Relaxed structures: TaW3Mo

In TaW3Mo, a fraction x of the Mo atoms was replaced by Nb. Every composition used one cell of 10 atoms with 2 of these sites, and the atoms and the lattice relaxed.

TaW3Mo (Fmm2), relaxed in r2SCAN (our DFT code):
{"group": "Fmm2", "cell": {"a": 3.181, "b": 4.516, "c": 22.557}, "sites": [["Mo", "4a", 0, 0, 0.4007], ["Ta", "4a", 0, 0, 0.2002], ["W", "4a", 0, 0, 0.5974], ["W", "4a", 0, 0, 0.8027], ["W", "4a", 0, 0, 0.999]]}

TaW3Mo (Fmm2), relaxed in PBEsol (our DFT code):
{"group": "Fmm2", "cell": {"a": 3.165, "b": 4.491, "c": 22.432}, "sites": [["Mo", "4a", 0, 0, 0.4007], ["Ta", "4a", 0, 0, 0.2002], ["W", "4a", 0, 0, 0.5975], ["W", "4a", 0, 0, 0.8027], ["W", "4a", 0, 0, 0.9989]]}

TaW3Mo (Fmm2), relaxed in SOGGA (VASP):
{"group": "Fmm2", "cell": {"a": 3.16, "b": 4.485, "c": 22.405}, "sites": [["Mo", "4a", 0, 0, 0.4007], ["Ta", "4a", 0, 0, 0.2002], ["W", "4a", 0, 0, 0.5975], ["W", "4a", 0, 0, 0.8027], ["W", "4a", 0, 0, 0.9989]]}

TaW3Mo (Fmm2), relaxed in r2SCAN+SOC (our DFT code):
{"group": "Fmm2", "cell": {"a": 3.182, "b": 4.522, "c": 22.533}, "sites": [["Mo", "4a", 0, 0, 0.4007], ["Ta", "4a", 0, 0, 0.2002], ["W", "4a", 0, 0, 0.5974], ["W", "4a", 0, 0, 0.8027], ["W", "4a", 0, 0, 0.999]]}

TaW3Mo (Fmm2), relaxed in HSE06 (our DFT code):
{"group": "Fmm2", "cell": {"a": 3.172, "b": 4.508, "c": 22.515}, "sites": [["Mo", "4a", 0, 0, 0.4008], ["Ta", "4a", 0, 0, 0.2002], ["W", "4a", 0, 0, 0.5972], ["W", "4a", 0, 0, 0.8031], ["W", "4a", 0, 0, 0.9987]]}

Ta2W6NbMo (Amm2), relaxed in PBEsol (our DFT code):
{"group": "Amm2", "cell": {"a": 3.179, "b": 4.5, "c": 22.532}, "sites": [["Mo", "2a", 0, 0, 0.5992], ["Nb", "2b", 0.5, 0, 0.0993], ["Ta", "2a", 0, 0, 0.8003], ["Ta", "2b", 0.5, 0, 0.3003], ["W", "2a", 0, 0, 0.1994], ["W", "2a", 0, 0, 0.402], ["W", "2a", 0, 0, 0.9991], ["W", "2b", 0.5, 0, 0.5002], ["W", "2b", 0.5, 0, 0.6981], ["W", "2b", 0.5, 0, 0.9022]]}

Ta2W6NbMo (Amm2), relaxed in SOGGA (VASP):
{"group": "Amm2", "cell": {"a": 3.174, "b": 4.495, "c": 22.492}, "sites": [["Mo", "2a", 0, 0, 0.5992], ["Nb", "2b", 0.5, 0, 0.0993], ["Ta", "2a", 0, 0, 0.8003], ["Ta", "2b", 0.5, 0, 0.3002], ["W", "2a", 0, 0, 0.1993], ["W", "2a", 0, 0, 0.402], ["W", "2a", 0, 0, 0.9991], ["W", "2b", 0.5, 0, 0.5003], ["W", "2b", 0.5, 0, 0.6981], ["W", "2b", 0.5, 0, 0.9022]]}

Ta2W6NbMo (Amm2), relaxed in r2SCAN+SOC (our DFT code):
{"group": "Amm2", "cell": {"a": 3.196, "b": 4.534, "c": 22.636}, "sites": [["Mo", "2a", 0, 0, 0.5992], ["Nb", "2b", 0.5, 0, 0.0993], ["Ta", "2a", 0, 0, 0.8004], ["Ta", "2b", 0.5, 0, 0.3003], ["W", "2a", 0, 0, 0.1996], ["W", "2a", 0, 0, 0.402], ["W", "2a", 0, 0, 0.9987], ["W", "2b", 0.5, 0, 0.5001], ["W", "2b", 0.5, 0, 0.6982], ["W", "2b", 0.5, 0, 0.9022]]}

Ta2W6NbMo (Amm2), relaxed in HSE06 (our DFT code):
{"group": "Amm2", "cell": {"a": 3.188, "b": 4.526, "c": 22.584}, "sites": [["Mo", "2a", 0, 0, 0.5991], ["Nb", "2b", 0.5, 0, 0.0993], ["Ta", "2a", 0, 0, 0.8004], ["Ta", "2b", 0.5, 0, 0.3003], ["W", "2a", 0, 0, 0.1993], ["W", "2a", 0, 0, 0.4022], ["W", "2a", 0, 0, 0.9988], ["W", "2b", 0.5, 0, 0.5004], ["W", "2b", 0.5, 0, 0.6977], ["W", "2b", 0.5, 0, 0.9025]]}

TaW3Nb (Fmm2), relaxed in r2SCAN (our DFT code):
{"group": "Fmm2", "cell": {"a": 3.206, "b": 4.558, "c": 22.696}, "sites": [["Nb", "4a", 0, 0, 0.4006], ["Ta", "4a", 0, 0, 0.1993], ["W", "4a", 0, 0, 0.0022], ["W", "4a", 0, 0, 0.5982], ["W", "4a", 0, 0, 0.7997]]}

TaW3Nb (Fmm2), relaxed in PBEsol (our DFT code):
{"group": "Fmm2", "cell": {"a": 3.189, "b": 4.528, "c": 22.576}, "sites": [["Nb", "4a", 0, 0, 0.4007], ["Ta", "4a", 0, 0, 0.1993], ["W", "4a", 0, 0, 0.0019], ["W", "4a", 0, 0, 0.5983], ["W", "4a", 0, 0, 0.7998]]}

TaW3Nb (Fmm2), relaxed in HSE06 (our DFT code):
{"group": "Fmm2", "cell": {"a": 3.194, "b": 4.568, "c": 22.594}, "sites": [["Nb", "4a", 0, 0, 0.4006], ["Ta", "4a", 0, 0, 0.1994], ["W", "4a", 0, 0, 0.002], ["W", "4a", 0, 0, 0.5981], ["W", "4a", 0, 0, 0.7999]]}
